Relaxed structures: CdZn3Se3Te

A uniaxial stress strained CdZn3Se3Te along [010]. Positive strain is tensile. Indices refer to the conventional cell of the ordered crystal (Pmm2). The atoms and the rest of the lattice relaxed, so that the only stress is the imposed one.

CdZn3Se3Te (Pmm2), relaxed in HSE06 (our DFT code):
{"group": "Pmm2", "cell": {"a": 4.183, "b": 4.184, "c": 11.876}, "sites": [["Cd", "1d", 0.5, 0.5, 0.7551], ["Se", "1b", 0, 0.5, 0.8914], ["Se", "1c", 0.5, 0, 0.1203], ["Se", "1c", 0.5, 0, 0.6185], ["Te", "1b", 0, 0.5, 0.3698], ["Zn", "1a", 0, 0, 0.0053], ["Zn", "1a", 0, 0, 0.5037], ["Zn", "1d", 0.5, 0.5, 0.2358]]}

CdZn3Se3Te (Pmm2), relaxed in PBEsol (our DFT code):
{"group": "Pmm2", "cell": {"a": 4.136, "b": 4.137, "c": 11.73}, "sites": [["Cd", "1d", 0.5, 0.5, 0.7551], ["Se", "1b", 0, 0.5, 0.8923], ["Se", "1c", 0.5, 0, 0.1205], ["Se", "1c", 0.5, 0, 0.6177], ["Te", "1b", 0, 0.5, 0.3695], ["Zn", "1a", 0, 0, 0.0058], ["Zn", "1a", 0, 0, 0.5033], ["Zn", "1d", 0.5, 0.5, 0.2357]]}

CdZn3Se3Te (Pmm2), relaxed in r2SCAN (our DFT code):
{"group": "Pmm2", "cell": {"a": 4.163, "b": 4.164, "c": 11.82}, "sites": [["Cd", "1d", 0.5, 0.5, 0.7552], ["Se", "1b", 0, 0.5, 0.8927], ["Se", "1c", 0.5, 0, 0.1205], ["Se", "1c", 0.5, 0, 0.6175], ["Te", "1b", 0, 0.5, 0.3694], ["Zn", "1a", 0, 0, 0.006], ["Zn", "1a", 0, 0, 0.503], ["Zn", "1d", 0.5, 0.5, 0.2356]]}

CdZn3Se3Te (Pmm2), relaxed in r2SCAN-L (VASP):
{"group": "Pmm2", "cell": {"a": 4.173, "b": 4.174, "c": 11.872}, "sites": [["Cd", "1d", 0.5, 0.5, 0.7552], ["Se", "1b", 0, 0.5, 0.8934], ["Se", "1c", 0.5, 0, 0.1207], ["Se", "1c", 0.5, 0, 0.6168], ["Te", "1b", 0, 0.5, 0.3691], ["Zn", "1a", 0, 0, 0.0065], ["Zn", "1a", 0, 0, 0.5026], ["Zn", "1d", 0.5, 0.5, 0.2357]]}

CdZn3Se3Te (Pmm2), relaxed in HISS+SOC (our DFT code):
{"group": "Pmm2", "cell": {"a": 4.156, "b": 4.157, "c": 11.805}, "sites": [["Cd", "1d", 0.5, 0.5, 0.7552], ["Se", "1b", 0, 0.5, 0.8915], ["Se", "1c", 0.5, 0, 0.1203], ["Se", "1c", 0.5, 0, 0.6186], ["Te", "1b", 0, 0.5, 0.3698], ["Zn", "1a", 0, 0, 0.0054], ["Zn", "1a", 0, 0, 0.5037], ["Zn", "1d", 0.5, 0.5, 0.2357]]}

CdZn3Se3Te (Pmm2), relaxed in LDA (CP2K):
{"group": "Pmm2", "cell": {"a": 4.105, "b": 4.106, "c": 11.643}, "sites": [["Cd", "1d", 0.5, 0.5, 0.7552], ["Se", "1b", 0, 0.5, 0.8927], ["Se", "1c", 0.5, 0, 0.1205], ["Se", "1c", 0.5, 0, 0.6175], ["Te", "1b", 0, 0.5, 0.3695], ["Zn", "1a", 0, 0, 0.0059], ["Zn", "1a", 0, 0, 0.5034], ["Zn", "1d", 0.5, 0.5, 0.2354]]}

CdZn3Se3Te (Pmm2), -1.2% uniaxial strain along [010], relaxed in HSE06 (our DFT code):
{"group": "Pmm2", "cell": {"a": 4.134, "b": 4.183, "c": 11.96}, "sites": [["Cd", "1d", 0.5, 0.5, 0.2444], ["Se", "1b", 0, 0.5, 0.3821], ["Se", "1b", 0, 0.5, 0.88], ["Se", "1c", 0.5, 0, 0.1092], ["Te", "1c", 0.5, 0, 0.6307], ["Zn", "1a", 0, 0, 0.4959], ["Zn", "1a", 0, 0, 0.9942], ["Zn", "1d", 0.5, 0.5, 0.7636]]}

CdZn3Se3Te (Pmm2), -1.2% uniaxial strain along [010], relaxed in PBEsol (our DFT code):
{"group": "Pmm2", "cell": {"a": 4.087, "b": 4.136, "c": 11.816}, "sites": [["Cd", "1d", 0.5, 0.5, 0.2443], ["Se", "1b", 0, 0.5, 0.3829], ["Se", "1b", 0, 0.5, 0.8799], ["Se", "1c", 0.5, 0, 0.1084], ["Te", "1c", 0.5, 0, 0.631], ["Zn", "1a", 0, 0, 0.4962], ["Zn", "1a", 0, 0, 0.9937], ["Zn", "1d", 0.5, 0.5, 0.7637]]}

CdZn3Se3Te (Pmm2), -1.2% uniaxial strain along [010], relaxed in r2SCAN (our DFT code):
{"group": "Pmm2", "cell": {"a": 4.115, "b": 4.163, "c": 11.906}, "sites": [["Cd", "1d", 0.5, 0.5, 0.2442], ["Se", "1b", 0, 0.5, 0.3831], ["Se", "1b", 0, 0.5, 0.8798], ["Se", "1c", 0.5, 0, 0.1079], ["Te", "1c", 0.5, 0, 0.6311], ["Zn", "1a", 0, 0, 0.4965], ["Zn", "1a", 0, 0, 0.9935], ["Zn", "1d", 0.5, 0.5, 0.7637]]}

CdZn3Se3Te (Pmm2), -1.2% uniaxial strain along [010], relaxed in r2SCAN-L (VASP):
{"group": "Pmm2", "cell": {"a": 4.124, "b": 4.17, "c": 11.947}, "sites": [["Cd", "1d", 0.5, 0.5, 0.2443], ["Se", "1b", 0, 0.5, 0.3839], ["Se", "1b", 0, 0.5, 0.8796], ["Se", "1c", 0.5, 0, 0.1071], ["Te", "1c", 0.5, 0, 0.6315], ["Zn", "1a", 0, 0, 0.4972], ["Zn", "1a", 0, 0, 0.9928], ["Zn", "1d", 0.5, 0.5, 0.7638]]}

CdZn3Se3Te (Pmm2), -1.2% uniaxial strain along [010], relaxed in HISS+SOC (our DFT code):
{"group": "Pmm2", "cell": {"a": 4.107, "b": 4.156, "c": 11.888}, "sites": [["Cd", "1d", 0.5, 0.5, 0.2443], ["Se", "1b", 0, 0.5, 0.3821], ["Se", "1b", 0, 0.5, 0.8801], ["Se", "1c", 0.5, 0, 0.1091], ["Te", "1c", 0.5, 0, 0.6307], ["Zn", "1a", 0, 0, 0.4958], ["Zn", "1a", 0, 0, 0.9942], ["Zn", "1d", 0.5, 0.5, 0.7637]]}

CdZn3Se3Te (Pmm2), -1.2% uniaxial strain along [010], relaxed in LDA (CP2K):
{"group": "Pmm2", "cell": {"a": 4.056, "b": 4.105, "c": 11.729}, "sites": [["Cd", "1d", 0.5, 0.5, 0.2442], ["Se", "1b", 0, 0.5, 0.3831], ["Se", "1b", 0, 0.5, 0.8799], ["Se", "1c", 0.5, 0, 0.108], ["Te", "1c", 0.5, 0, 0.6311], ["Zn", "1a", 0, 0, 0.4961], ["Zn", "1a", 0, 0, 0.9936], ["Zn", "1d", 0.5, 0.5, 0.7639]]}

CdZn3Se3Te (Pmm2), +1.2% uniaxial strain along [010], relaxed in HSE06 (our DFT code):
{"group": "Pmm2", "cell": {"a": 4.183, "b": 4.234, "c": 11.791}, "sites": [["Cd", "1d", 0.5, 0.5, 0.7546], ["Se", "1b", 0, 0.5, 0.892], ["Se", "1c", 0.5, 0, 0.1207], ["Se", "1c", 0.5, 0, 0.6191], ["Te", "1b", 0, 0.5, 0.3703], ["Zn", "1a", 0, 0, 0.0049], ["Zn", "1a", 0, 0, 0.5033], ["Zn", "1d", 0.5, 0.5, 0.2352]]}

CdZn3Se3Te (Pmm2), +1.2% uniaxial strain along [010], relaxed in PBEsol (our DFT code):
{"group": "Pmm2", "cell": {"a": 4.136, "b": 4.186, "c": 11.641}, "sites": [["Cd", "1d", 0.5, 0.5, 0.7546], ["Se", "1b", 0, 0.5, 0.8929], ["Se", "1c", 0.5, 0, 0.1209], ["Se", "1c", 0.5, 0, 0.6183], ["Te", "1b", 0, 0.5, 0.37], ["Zn", "1a", 0, 0, 0.0053], ["Zn", "1a", 0, 0, 0.5029], ["Zn", "1d", 0.5, 0.5, 0.235]]}

CdZn3Se3Te (Pmm2), +1.2% uniaxial strain along [010], relaxed in r2SCAN (our DFT code):
{"group": "Pmm2", "cell": {"a": 4.164, "b": 4.215, "c": 11.732}, "sites": [["Cd", "1d", 0.5, 0.5, 0.7547], ["Se", "1b", 0, 0.5, 0.8933], ["Se", "1c", 0.5, 0, 0.1209], ["Se", "1c", 0.5, 0, 0.6181], ["Te", "1b", 0, 0.5, 0.3698], ["Zn", "1a", 0, 0, 0.0056], ["Zn", "1a", 0, 0, 0.5026], ["Zn", "1d", 0.5, 0.5, 0.235]]}

CdZn3Se3Te (Pmm2), +1.2% uniaxial strain along [010], relaxed in r2SCAN-L (VASP):
{"group": "Pmm2", "cell": {"a": 4.176, "b": 4.224, "c": 11.789}, "sites": [["Cd", "1d", 0.5, 0.5, 0.7546], ["Se", "1b", 0, 0.5, 0.8938], ["Se", "1c", 0.5, 0, 0.1211], ["Se", "1c", 0.5, 0, 0.6174], ["Te", "1b", 0, 0.5, 0.3697], ["Zn", "1a", 0, 0, 0.0058], ["Zn", "1a", 0, 0, 0.5023], ["Zn", "1d", 0.5, 0.5, 0.2353]]}

CdZn3Se3Te (Pmm2), +1.2% uniaxial strain along [010], relaxed in HISS+SOC (our DFT code):
{"group": "Pmm2", "cell": {"a": 4.156, "b": 4.207, "c": 11.72}, "sites": [["Cd", "1d", 0.5, 0.5, 0.7546], ["Se", "1b", 0, 0.5, 0.892], ["Se", "1c", 0.5, 0, 0.1207], ["Se", "1c", 0.5, 0, 0.6191], ["Te", "1b", 0, 0.5, 0.3702], ["Zn", "1a", 0, 0, 0.0049], ["Zn", "1a", 0, 0, 0.5033], ["Zn", "1d", 0.5, 0.5, 0.2351]]}

CdZn3Se3Te (Pmm2), +1.2% uniaxial strain along [010], relaxed in LDA (CP2K):
{"group": "Pmm2", "cell": {"a": 4.105, "b": 4.155, "c": 11.556}, "sites": [["Cd", "1d", 0.5, 0.5, 0.7547], ["Se", "1b", 0, 0.5, 0.8933], ["Se", "1c", 0.5, 0, 0.1208], ["Se", "1c", 0.5, 0, 0.6181], ["Te", "1b", 0, 0.5, 0.37], ["Zn", "1a", 0, 0, 0.0053], ["Zn", "1a", 0, 0, 0.503], ["Zn", "1d", 0.5, 0.5, 0.2348]]}

CdZn3Se3Te (Pmm2), +2.4% uniaxial strain along [010], relaxed in HSE06 (our DFT code):
{"group": "Pmm2", "cell": {"a": 4.184, "b": 4.285, "c": 11.704}, "sites": [["Cd", "1d", 0.5, 0.5, 0.7541], ["Se", "1b", 0, 0.5, 0.8925], ["Se", "1c", 0.5, 0, 0.121], ["Se", "1c", 0.5, 0, 0.6197], ["Te", "1b", 0, 0.5, 0.3707], ["Zn", "1a", 0, 0, 0.0045], ["Zn", "1a", 0, 0, 0.5029], ["Zn", "1d", 0.5, 0.5, 0.2346]]}

CdZn3Se3Te (Pmm2), +2.4% uniaxial strain along [010], relaxed in PBEsol (our DFT code):
{"group": "Pmm2", "cell": {"a": 4.137, "b": 4.236, "c": 11.551}, "sites": [["Cd", "1d", 0.5, 0.5, 0.7541], ["Se", "1b", 0, 0.5, 0.8935], ["Se", "1c", 0.5, 0, 0.1213], ["Se", "1c", 0.5, 0, 0.6189], ["Te", "1b", 0, 0.5, 0.3705], ["Zn", "1a", 0, 0, 0.0048], ["Zn", "1a", 0, 0, 0.5025], ["Zn", "1d", 0.5, 0.5, 0.2344]]}

CdZn3Se3Te (Pmm2), +2.4% uniaxial strain along [010], relaxed in r2SCAN (our DFT code):
{"group": "Pmm2", "cell": {"a": 4.165, "b": 4.264, "c": 11.642}, "sites": [["Cd", "1d", 0.5, 0.5, 0.7542], ["Se", "1b", 0, 0.5, 0.8939], ["Se", "1c", 0.5, 0, 0.1212], ["Se", "1c", 0.5, 0, 0.6187], ["Te", "1b", 0, 0.5, 0.3703], ["Zn", "1a", 0, 0, 0.0051], ["Zn", "1a", 0, 0, 0.5022], ["Zn", "1d", 0.5, 0.5, 0.2344]]}

CdZn3Se3Te (Pmm2), +2.4% uniaxial strain along [010], relaxed in r2SCAN-L (VASP):
{"group": "Pmm2", "cell": {"a": 4.173, "b": 4.274, "c": 11.673}, "sites": [["Cd", "1d", 0.5, 0.5, 0.754], ["Se", "1b", 0, 0.5, 0.8944], ["Se", "1c", 0.5, 0, 0.1215], ["Se", "1c", 0.5, 0, 0.618], ["Te", "1b", 0, 0.5, 0.3703], ["Zn", "1a", 0, 0, 0.0052], ["Zn", "1a", 0, 0, 0.5018], ["Zn", "1d", 0.5, 0.5, 0.2349]]}

CdZn3Se3Te (Pmm2), +2.4% uniaxial strain along [010], relaxed in HISS+SOC (our DFT code):
{"group": "Pmm2", "cell": {"a": 4.156, "b": 4.257, "c": 11.634}, "sites": [["Cd", "1d", 0.5, 0.5, 0.7541], ["Se", "1b", 0, 0.5, 0.8926], ["Se", "1c", 0.5, 0, 0.121], ["Se", "1c", 0.5, 0, 0.6197], ["Te", "1b", 0, 0.5, 0.3707], ["Zn", "1a", 0, 0, 0.0045], ["Zn", "1a", 0, 0, 0.5029], ["Zn", "1d", 0.5, 0.5, 0.2345]]}

CdZn3Se3Te (Pmm2), +2.4% uniaxial strain along [010], relaxed in LDA (CP2K):
{"group": "Pmm2", "cell": {"a": 4.105, "b": 4.204, "c": 11.466}, "sites": [["Cd", "1d", 0.5, 0.5, 0.7542], ["Se", "1b", 0, 0.5, 0.894], ["Se", "1c", 0.5, 0, 0.1211], ["Se", "1c", 0.5, 0, 0.6188], ["Te", "1b", 0, 0.5, 0.3705], ["Zn", "1a", 0, 0, 0.0048], ["Zn", "1a", 0, 0, 0.5026], ["Zn", "1d", 0.5, 0.5, 0.2341]]}

CdZn3Se3Te (Pmm2), +2.4% uniaxial strain along [010], other dimensions held, relaxed in HSE06 (our DFT code):
{"group": "Pmm2", "cell": {"a": 4.183, "b": 4.285, "c": 11.876}, "sites": [["Cd", "1d", 0.5, 0.5, 0.754], ["Se", "1b", 0, 0.5, 0.8922], ["Se", "1c", 0.5, 0, 0.1211], ["Se", "1c", 0.5, 0, 0.6196], ["Te", "1b", 0, 0.5, 0.3708], ["Zn", "1a", 0, 0, 0.0045], ["Zn", "1a", 0, 0, 0.5028], ["Zn", "1d", 0.5, 0.5, 0.235]]}

CdZn3Se3Te (Pmm2), +2.4% uniaxial strain along [010], other dimensions held, relaxed in PBEsol (our DFT code):
{"group": "Pmm2", "cell": {"a": 4.136, "b": 4.236, "c": 11.729}, "sites": [["Cd", "1d", 0.5, 0.5, 0.754], ["Se", "1b", 0, 0.5, 0.8932], ["Se", "1c", 0.5, 0, 0.1214], ["Se", "1c", 0.5, 0, 0.6189], ["Te", "1b", 0, 0.5, 0.3706], ["Zn", "1a", 0, 0, 0.0048], ["Zn", "1a", 0, 0, 0.5024], ["Zn", "1d", 0.5, 0.5, 0.2348]]}

CdZn3Se3Te (Pmm2), +2.4% uniaxial strain along [010], other dimensions held, relaxed in r2SCAN (our DFT code):
{"group": "Pmm2", "cell": {"a": 4.163, "b": 4.264, "c": 11.82}, "sites": [["Cd", "1d", 0.5, 0.5, 0.7541], ["Se", "1b", 0, 0.5, 0.8936], ["Se", "1c", 0.5, 0, 0.1213], ["Se", "1c", 0.5, 0, 0.6186], ["Te", "1b", 0, 0.5, 0.3703], ["Zn", "1a", 0, 0, 0.0051], ["Zn", "1a", 0, 0, 0.5021], ["Zn", "1d", 0.5, 0.5, 0.2348]]}

CdZn3Se3Te (Pmm2), +2.4% uniaxial strain along [010], other dimensions held, relaxed in r2SCAN-L (VASP):
{"group": "Pmm2", "cell": {"a": 4.173, "b": 4.274, "c": 11.872}, "sites": [["Cd", "1d", 0.5, 0.5, 0.7541], ["Se", "1b", 0, 0.5, 0.8942], ["Se", "1c", 0.5, 0, 0.1216], ["Se", "1c", 0.5, 0, 0.618], ["Te", "1b", 0, 0.5, 0.3702], ["Zn", "1a", 0, 0, 0.0054], ["Zn", "1a", 0, 0, 0.5016], ["Zn", "1d", 0.5, 0.5, 0.235]]}

CdZn3Se3Te (Pmm2), +2.4% uniaxial strain along [010], other dimensions held, relaxed in HISS+SOC (our DFT code):
{"group": "Pmm2", "cell": {"a": 4.156, "b": 4.257, "c": 11.806}, "sites": [["Cd", "1d", 0.5, 0.5, 0.754], ["Se", "1b", 0, 0.5, 0.8923], ["Se", "1c", 0.5, 0, 0.1211], ["Se", "1c", 0.5, 0, 0.6197], ["Te", "1b", 0, 0.5, 0.3707], ["Zn", "1a", 0, 0, 0.0045], ["Zn", "1a", 0, 0, 0.5028], ["Zn", "1d", 0.5, 0.5, 0.2348]]}

CdZn3Se3Te (Pmm2), +2.4% uniaxial strain along [010], other dimensions held, relaxed in LDA (CP2K):
{"group": "Pmm2", "cell": {"a": 4.105, "b": 4.204, "c": 11.643}, "sites": [["Cd", "1d", 0.5, 0.5, 0.7541], ["Se", "1b", 0, 0.5, 0.8936], ["Se", "1c", 0.5, 0, 0.1213], ["Se", "1c", 0.5, 0, 0.6186], ["Te", "1b", 0, 0.5, 0.3705], ["Zn", "1a", 0, 0, 0.0049], ["Zn", "1a", 0, 0, 0.5025], ["Zn", "1d", 0.5, 0.5, 0.2345]]}
